Relaxed structures: CaCo2SiGe

In CaCo2SiGe, a fraction x of the Ge atoms was replaced by Sb. Every composition used one cell of 10 atoms with 2 of these sites, and the atoms and the lattice relaxed.

CaCo2SiGe (Fmm2), relaxed in r2SCAN:
{"group": "Fmm2", "cell": {"a": 5.511, "b": 5.512, "c": 10.094}, "sites": [["Ca", "4a", 0, 0, 0.0002], ["Co", "8b", 0.25, 0.25, 0.2447], ["Ge", "4a", 0, 0, 0.3698], ["Si", "4a", 0, 0, 0.6359]]}

CaCo2SiGe (Fmm2), relaxed in PBEsol:
{"group": "Fmm2", "cell": {"a": 5.482, "b": 5.484, "c": 10.016}, "sites": [["Ca", "4a", 0, 0, 0.0002], ["Co", "8b", 0.25, 0.25, 0.2448], ["Ge", "4a", 0, 0, 0.3714], ["Si", "4a", 0, 0, 0.6342]]}

CaCo2SiGe (started in Fmm2), relaxed in HSE06:
{"group": "I4mm", "cell": {"a": 3.912, "c": 9.958}, "sites": [["Ca", "2a", 0, 0, 0.9994], ["Co", "4b", 0, 0.5, 0.2556], ["Ge", "2a", 0, 0, 0.633], ["Si", "2a", 0, 0, 0.3611]]}

CaCo2SiGe (Fmm2), relaxed in HISS:
{"group": "Fmm2", "cell": {"a": 5.539, "b": 5.54, "c": 9.818}, "sites": [["Ca", "4a", 0, 0, 0.0005], ["Co", "8b", 0.25, 0.25, 0.2443], ["Ge", "4a", 0, 0, 0.3653], ["Si", "4a", 0, 0, 0.6409]]}

Ca2Co4Si2GeSb (Amm2), relaxed in PBEsol:
{"group": "Amm2", "cell": {"a": 5.558, "b": 5.543, "c": 10.288}, "sites": [["Ca", "2a", 0, 0, 0.9947], ["Ca", "2b", 0.5, 0, 0.4928], ["Co", "8f", 0.2401, 0.2461, 0.76], ["Ge", "2a", 0, 0, 0.6284], ["Sb", "2b", 0.5, 0, 0.125], ["Si", "2a", 0, 0, 0.371], ["Si", "2b", 0.5, 0, 0.8574]]}

Ca2Co4Si2GeSb (Amm2), relaxed in HSE06:
{"group": "Amm2", "cell": {"a": 5.583, "b": 5.581, "c": 10.273}, "sites": [["Ca", "2a", 0, 0, 0.0078], ["Ca", "2b", 0.5, 0, 0.5065], ["Co", "8f", 0.2438, 0.2483, 0.2395], ["Ge", "2a", 0, 0, 0.3643], ["Sb", "2b", 0.5, 0, 0.8754], ["Si", "2a", 0, 0, 0.6337], ["Si", "2b", 0.5, 0, 0.1447]]}

Ca2Co4Si2GeSb (Amm2), relaxed in HISS:
{"group": "Amm2", "cell": {"a": 5.592, "b": 5.591, "c": 10.125}, "sites": [["Ca", "2a", 0, 0, 0.9922], ["Ca", "2b", 0.5, 0, 0.4937], ["Co", "8f", 0.2445, 0.2485, 0.7606], ["Ge", "2a", 0, 0, 0.6379], ["Sb", "2b", 0.5, 0, 0.125], ["Si", "2a", 0, 0, 0.3645], ["Si", "2b", 0.5, 0, 0.8538]]}

CaCo2SiSb (Fmm2), relaxed in r2SCAN:
{"group": "Fmm2", "cell": {"a": 5.625, "b": 5.628, "c": 10.757}, "sites": [["Ca", "4a", 0, 0, 0.0138], ["Co", "8b", 0.25, 0.25, 0.2347], ["Sb", "4a", 0, 0, 0.373], ["Si", "4a", 0, 0, 0.6392]]}

CaCo2SiSb (Fmm2), relaxed in PBEsol:
{"group": "Fmm2", "cell": {"a": 5.61, "b": 5.611, "c": 10.601}, "sites": [["Ca", "4a", 0, 0, 0.0131], ["Co", "8b", 0.25, 0.25, 0.2349], ["Sb", "4a", 0, 0, 0.3741], ["Si", "4a", 0, 0, 0.6383]]}

CaCo2SiSb (Fmm2), relaxed in HSE06:
{"group": "Fmm2", "cell": {"a": 5.607, "b": 5.608, "c": 10.663}, "sites": [["Ca", "4a", 0, 0, 0.0146], ["Co", "8b", 0.25, 0.25, 0.2345], ["Sb", "4a", 0, 0, 0.3725], ["Si", "4a", 0, 0, 0.6392]]}

CaCo2SiSb (Fmm2), relaxed in HISS:
{"group": "Fmm2", "cell": {"a": 5.615, "b": 5.62, "c": 10.509}, "sites": [["Ca", "4a", 0, 0, 0.0146], ["Co", "8b", 0.25, 0.25, 0.2344], ["Sb", "4a", 0, 0, 0.3716], ["Si", "4a", 0, 0, 0.6404]]}
